Relaxed structures: MgZn3O4

In MgZn3O4, every Zn atom was replaced by Cd or Hg. Each began in the structure of MgZn3O4, and the atoms and the lattice relaxed within its symmetry.

MgZn3O4 (P-4m2), relaxed in r2SCAN (VASP):
{"group": "P-4m2", "cell": {"a": 3.232, "c": 9.065}, "sites": [["Mg", "1a", 0, 0, 0], ["O", "2g", 0, 0.5, 0.1225], ["O", "2g", 0, 0.5, 0.6254], ["Zn", "1d", 0, 0, 0.5], ["Zn", "2f", 0.5, 0.5, 0.2489]]}

MgZn3O4 (P-4m2), relaxed in LDA (GPAW):
{"group": "P-4m2", "cell": {"a": 3.185, "c": 8.888}, "sites": [["Mg", "1a", 0, 0, 0], ["O", "2g", 0, 0.5, 0.1253], ["O", "2g", 0, 0.5, 0.6246], ["Zn", "1d", 0, 0, 0.5], ["Zn", "2f", 0.5, 0.5, 0.2505]]}

MgCd3O4 (P-4m2), relaxed in r2SCAN (VASP):
{"group": "P-4m2", "cell": {"a": 3.478, "c": 10.048}, "sites": [["Cd", "1d", 0, 0, 0.5], ["Cd", "2f", 0.5, 0.5, 0.2318], ["Mg", "1a", 0, 0, 0], ["O", "2g", 0, 0.5, 0.0972], ["O", "2g", 0, 0.5, 0.6341]]}

MgCd3O4 (P-4m2), relaxed in PBEsol (VASP):
{"group": "P-4m2", "cell": {"a": 3.481, "c": 9.959}, "sites": [["Cd", "1d", 0, 0, 0.5], ["Cd", "2f", 0.5, 0.5, 0.2324], ["Mg", "1a", 0, 0, 0], ["O", "2g", 0, 0.5, 0.0984], ["O", "2g", 0, 0.5, 0.6337]]}

MgCd3O4 (P-4m2), relaxed in LDA (GPAW):
{"group": "P-4m2", "cell": {"a": 3.422, "c": 9.812}, "sites": [["Cd", "1d", 0, 0, 0.5], ["Cd", "2f", 0.5, 0.5, 0.2333], ["Mg", "1a", 0, 0, 0], ["O", "2g", 0, 0.5, 0.0999], ["O", "2g", 0, 0.5, 0.6332]]}

MgHg3O4 (P-4m2), unstable to distortion according to a learned potential, relaxed in PBEsol (VASP):
{"group": "P-4m2", "cell": {"a": 3.477, "c": 10.566}, "sites": [["Hg", "1d", 0, 0, 0.5], ["Hg", "2f", 0.5, 0.5, 0.2279], ["Mg", "1a", 0, 0, 0], ["O", "2g", 0, 0.5, 0.0916], ["O", "2g", 0, 0.5, 0.6355]]}
